Crystal record: Bi2PSe3 (P3m1)

This crystal was built from Bi2SbTe3 (P3m1; itself made from BiTe by substitution) by replacing Te by Se, then replacing Sb by P.

Structure relaxed by PBE+D3(BJ) in the program VASP.

Computing times, on virtual CPUs of a shared server
Method | k-points | One run
PBE+D3(BJ) (VASP) | 7×7×1 | 3.4 min on 1 CPU
One run is the wall time to compute the 12-atom cell from scratch, at fixed geometry with those k-points, plus any analysis of its bands, orbitals and charges, which differs between methods.

A machine-learned potential finds that this structure, once disturbed, distorts and gains at least 20 meV per atom. The formation energy's elemental references include orthorhombic P.

The crystal is trigonal, P3m1 (No. 156), with a = 4.025 Å, c = 21.976 Å. Its sites are P 1a (0, 0, 0.8775), 1c (2/3, 1/3, 0.4667); Se 1c (2/3, 1/3, 0.9317), 1b (1/3, 2/3, 0.0405), 1a (0, 0, 0.3697), 1a (0, 0, 0.6423), 1b (1/3, 2/3, 0.8060), 1c (2/3, 1/3, 0.2045); Bi 1c (2/3, 1/3, 0.7201), 1b (1/3, 2/3, 0.2952), 1a (0, 0, 0.1156), 1b (1/3, 2/3, 0.5303).

Formation energy (eV/atom): PBE+D3(BJ) gives −0.181
Volume per atom (Å³): PBE+D3(BJ) gives 25.69